Relaxed structures: Zr5Te4

In Zr5Te4, one Zr atom in 15 (12-fold site) was replaced by Na, Sc or Bi. All runs used one cell of 27 atoms, in which the atoms and the lattice relaxed.

Na substituting for Zr (12-fold site) in Zr5Te4 (I4/m), 1 in 15, relaxed in r2SCAN:
{"group": "I4/m", "cell": {"a": 10.839, "c": 11.777}, "sites": [["Na", "2a", 0, 0, 0], ["Te", "8h", 0.0548, 0.2772, 0], ["Te", "16i", 0.0544, 0.2801, 0.3346], ["Zr", "4e", 0, 0, 0.338], ["Zr", "8h", 0.1307, 0.808, 0.5], ["Zr", "16i", 0.13, 0.8087, 0.1716]]}

Na substituting for Zr (12-fold site) in Zr5Te4 (I4/m), 1 in 15, relaxed in PBEsol:
{"group": "I4/m", "cell": {"a": 10.725, "c": 11.486}, "sites": [["Na", "2a", 0, 0, 0], ["Te", "8h", 0.0531, 0.2831, 0], ["Te", "16i", 0.0527, 0.2823, 0.3338], ["Zr", "4e", 0, 0, 0.3362], ["Zr", "8h", 0.1317, 0.8087, 0.5], ["Zr", "16i", 0.1314, 0.8081, 0.1696]]}

Sc substituting for Zr (12-fold site) in Zr5Te4 (I4/m), 1 in 15, relaxed in r2SCAN:
{"group": "I4/m", "cell": {"a": 10.86, "c": 11.667}, "sites": [["Sc", "2a", 0, 0, 0], ["Te", "8h", 0.053, 0.2753, 0], ["Te", "16i", 0.0525, 0.2805, 0.3343], ["Zr", "4e", 0, 0, 0.3353], ["Zr", "8h", 0.1314, 0.8084, 0.5], ["Zr", "16i", 0.1327, 0.8077, 0.1703]]}

Sc substituting for Zr (12-fold site) in Zr5Te4 (I4/m), 1 in 15, relaxed in PBEsol:
{"group": "I4/m", "cell": {"a": 10.748, "c": 11.386}, "sites": [["Sc", "2a", 0, 0, 0], ["Te", "8h", 0.052, 0.2797, 0], ["Te", "16i", 0.0514, 0.283, 0.3337], ["Zr", "4e", 0, 0, 0.3336], ["Zr", "8h", 0.1319, 0.8089, 0.5], ["Zr", "16i", 0.133, 0.8074, 0.1689]]}

Bi substituting for Zr (12-fold site) in Zr5Te4 (I4/m), 1 in 15, relaxed in r2SCAN:
{"group": "I4/m", "cell": {"a": 11.002, "c": 11.335}, "sites": [["Bi", "2a", 0, 0, 0], ["Te", "8h", 0.0605, 0.3128, 0], ["Te", "16i", 0.057, 0.2715, 0.326], ["Zr", "4e", 0, 0, 0.3105], ["Zr", "8h", 0.1254, 0.8137, 0.5], ["Zr", "16i", 0.1302, 0.8039, 0.1486]]}

Bi substituting for Zr (12-fold site) in Zr5Te4 (I4/m), 1 in 15, relaxed in PBEsol:
{"group": "I4/m", "cell": {"a": 10.855, "c": 11.102}, "sites": [["Bi", "2a", 0, 0, 0], ["Te", "8h", 0.0582, 0.3141, 0], ["Te", "16i", 0.0541, 0.2754, 0.3264], ["Zr", "4e", 0, 0, 0.313], ["Zr", "8h", 0.1271, 0.8141, 0.5], ["Zr", "16i", 0.1321, 0.8036, 0.1511]]}
